Relaxed structures: InGaSe2

In InGaSe2, one Ga atom in 12 (next to 1 In and 3 Se) was replaced by Mg, Sn or Pb. All runs used one cell of 48 atoms, in which the atoms and the lattice relaxed.

Mg substituting for Ga (next to 1 In and 3 Se) in InGaSe2 (P-6m2), 1 in 12, spin-polarized, relaxed in r2SCAN+D3(BJ):
{"group": "P31m", "cell": {"a": 6.769, "c": 32.642}, "sites": [["Ga", "1a", 0, 0, 0.7129], ["Ga", "2b", "1/3", "2/3", 0.2857], ["Ga", "2b", "1/3", "2/3", 0.713], ["Ga", "3c", 0, 0.6663, 0.9637], ["Ga", "3c", 0, 0.6664, 0.0384], ["In", "1a", 0, 0, 0.2082], ["In", "1a", 0, 0, 0.793], ["In", "2b", "1/3", "2/3", 0.2059], ["In", "2b", "1/3", "2/3", 0.793], ["In", "3c", 0, 0.6666, 0.456], ["In", "3c", 0, 0.6673, 0.5412], ["Mg", "1a", 0, 0, 0.2986], ["Se", "1a", 0, 0, 0.0711], ["Se", "1a", 0, 0, 0.4153], ["Se", "1a", 0, 0, 0.5821], ["Se", "1a", 0, 0, 0.9307], ["Se", "2b", "1/3", "2/3", 0.0714], ["Se", "2b", "1/3", "2/3", 0.4157], ["Se", "2b", "1/3", "2/3", 0.5818], ["Se", "2b", "1/3", "2/3", 0.9305], ["Se", "3c", 0, 0.3313, 0.1657], ["Se", "3c", 0, 0.3333, 0.8336], ["Se", "3c", 0, 0.3334, 0.6795], ["Se", "3c", 0, 0.3614, 0.3199]]}

Mg substituting for Ga (next to 1 In and 3 Se) in InGaSe2 (P-6m2), 1 in 12, spin-polarized, relaxed in rVV10:
{"group": "P31m", "cell": {"a": 6.93, "c": 32.412}, "sites": [["Ga", "1a", 0, 0, 0.7119], ["Ga", "2b", "1/3", "2/3", 0.2859], ["Ga", "2b", "1/3", "2/3", 0.7119], ["Ga", "3c", 0, 0.6664, 0.9626], ["Ga", "3c", 0, 0.6664, 0.0394], ["In", "1a", 0, 0, 0.2112], ["In", "1a", 0, 0, 0.7941], ["In", "2b", "1/3", "2/3", 0.2036], ["In", "2b", "1/3", "2/3", 0.7941], ["In", "3c", 0, 0.6662, 0.4549], ["In", "3c", 0, 0.6674, 0.5422], ["Mg", "1a", 0, 0, 0.3011], ["Se", "1a", 0, 0, 0.0731], ["Se", "1a", 0, 0, 0.4134], ["Se", "1a", 0, 0, 0.5841], ["Se", "1a", 0, 0, 0.9285], ["Se", "2b", "1/3", "2/3", 0.0735], ["Se", "2b", "1/3", "2/3", 0.4137], ["Se", "2b", "1/3", "2/3", 0.5837], ["Se", "2b", "1/3", "2/3", 0.9283], ["Se", "3c", 0, 0.3269, 0.164], ["Se", "3c", 0, 0.3333, 0.8355], ["Se", "3c", 0, 0.3334, 0.6774], ["Se", "3c", 0, 0.3616, 0.3215]]}

Sn substituting for Ga (next to 1 In and 3 Se) in InGaSe2 (P-6m2), 1 in 12, spin-polarized, relaxed in r2SCAN+D3(BJ):
{"group": "P31m", "cell": {"a": 6.776, "c": 32.956}, "sites": [["Ga", "1a", 0, 0, 0.7135], ["Ga", "2b", "1/3", "2/3", 0.2848], ["Ga", "2b", "1/3", "2/3", 0.7135], ["Ga", "3c", 0, 0.6666, 0.0361], ["Ga", "3c", 0, 0.6666, 0.9622], ["In", "1a", 0, 0, 0.2047], ["In", "1a", 0, 0, 0.7928], ["In", "2b", "1/3", "2/3", 0.2056], ["In", "2b", "1/3", "2/3", 0.7928], ["In", "3c", 0, 0.6684, 0.5431], ["In", "3c", 0, 0.6684, 0.4587], ["Se", "1a", 0, 0, 0.0689], ["Se", "1a", 0, 0, 0.4176], ["Se", "1a", 0, 0, 0.5838], ["Se", "1a", 0, 0, 0.9295], ["Se", "2b", "1/3", "2/3", 0.069], ["Se", "2b", "1/3", "2/3", 0.4189], ["Se", "2b", "1/3", "2/3", 0.5829], ["Se", "2b", "1/3", "2/3", 0.9294], ["Se", "3c", 0, 0.3333, 0.8329], ["Se", "3c", 0, 0.3334, 0.6804], ["Se", "3c", 0, 0.3359, 0.1651], ["Se", "3c", 0, 0.377, 0.3221], ["Sn", "1a", 0, 0, 0.2934]]}

Sn substituting for Ga (next to 1 In and 3 Se) in InGaSe2 (P-6m2), 1 in 12, spin-polarized, relaxed in rVV10:
{"group": "P31m", "cell": {"a": 6.941, "c": 32.701}, "sites": [["Ga", "1a", 0, 0, 0.7126], ["Ga", "2b", "1/3", "2/3", 0.2856], ["Ga", "2b", "1/3", "2/3", 0.7126], ["Ga", "3c", 0, 0.6665, 0.0371], ["Ga", "3c", 0, 0.6665, 0.961], ["In", "1a", 0, 0, 0.2025], ["In", "1a", 0, 0, 0.7941], ["In", "2b", "1/3", "2/3", 0.2042], ["In", "2b", "1/3", "2/3", 0.7941], ["In", "3c", 0, 0.6683, 0.4579], ["In", "3c", 0, 0.6684, 0.5445], ["Se", "1a", 0, 0, 0.0707], ["Se", "1a", 0, 0, 0.4158], ["Se", "1a", 0, 0, 0.586], ["Se", "1a", 0, 0, 0.9274], ["Se", "2b", "1/3", "2/3", 0.0709], ["Se", "2b", "1/3", "2/3", 0.4171], ["Se", "2b", "1/3", "2/3", 0.5851], ["Se", "2b", "1/3", "2/3", 0.9273], ["Se", "3c", 0, 0.3333, 0.8351], ["Se", "3c", 0, 0.3335, 0.6785], ["Se", "3c", 0, 0.3376, 0.1627], ["Se", "3c", 0, 0.3741, 0.3243], ["Sn", "1a", 0, 0, 0.2937]]}

Pb substituting for Ga (next to 1 In and 3 Se) in InGaSe2 (P-6m2), 1 in 12, spin-polarized, relaxed in r2SCAN+D3(BJ):
{"group": "P31m", "cell": {"a": 6.783, "c": 32.999}, "sites": [["Ga", "1a", 0, 0, 0.7137], ["Ga", "2b", "1/3", "2/3", 0.2855], ["Ga", "2b", "1/3", "2/3", 0.7138], ["Ga", "3c", 0, 0.6666, 0.0356], ["Ga", "3c", 0, 0.6667, 0.9618], ["In", "1a", 0, 0, 0.2002], ["In", "1a", 0, 0, 0.7929], ["In", "2b", "1/3", "2/3", 0.2062], ["In", "2b", "1/3", "2/3", 0.7929], ["In", "3c", 0, 0.6686, 0.5436], ["In", "3c", 0, 0.6687, 0.4594], ["Pb", "1a", 0, 0, 0.2916], ["Se", "1a", 0, 0, 0.0683], ["Se", "1a", 0, 0, 0.4183], ["Se", "1a", 0, 0, 0.5843], ["Se", "1a", 0, 0, 0.9292], ["Se", "2b", "1/3", "2/3", 0.0684], ["Se", "2b", "1/3", "2/3", 0.4198], ["Se", "2b", "1/3", "2/3", 0.5834], ["Se", "2b", "1/3", "2/3", 0.9292], ["Se", "3c", 0, 0.3333, 0.8329], ["Se", "3c", 0, 0.3334, 0.6807], ["Se", "3c", 0, 0.3431, 0.1642], ["Se", "3c", 0, 0.3855, 0.3229]]}

Pb substituting for Ga (next to 1 In and 3 Se) in InGaSe2 (P-6m2), 1 in 12, spin-polarized, relaxed in rVV10:
{"group": "P31m", "cell": {"a": 6.95, "c": 32.722}, "sites": [["Ga", "1a", 0, 0, 0.7126], ["Ga", "2b", "1/3", "2/3", 0.2864], ["Ga", "2b", "1/3", "2/3", 0.7127], ["Ga", "3c", 0, 0.6663, 0.0368], ["Ga", "3c", 0, 0.6664, 0.9607], ["In", "1a", 0, 0, 0.1984], ["In", "1a", 0, 0, 0.7941], ["In", "2b", "1/3", "2/3", 0.205], ["In", "2b", "1/3", "2/3", 0.7941], ["In", "3c", 0, 0.6686, 0.5448], ["In", "3c", 0, 0.6689, 0.4583], ["Pb", "1a", 0, 0, 0.2924], ["Se", "1a", 0, 0, 0.0703], ["Se", "1a", 0, 0, 0.4162], ["Se", "1a", 0, 0, 0.5864], ["Se", "1a", 0, 0, 0.9273], ["Se", "2b", "1/3", "2/3", 0.0706], ["Se", "2b", "1/3", "2/3", 0.4179], ["Se", "2b", "1/3", "2/3", 0.5854], ["Se", "2b", "1/3", "2/3", 0.9272], ["Se", "3c", 0, 0.3332, 0.835], ["Se", "3c", 0, 0.3335, 0.6787], ["Se", "3c", 0, 0.344, 0.162], ["Se", "3c", 0, 0.3831, 0.325]]}
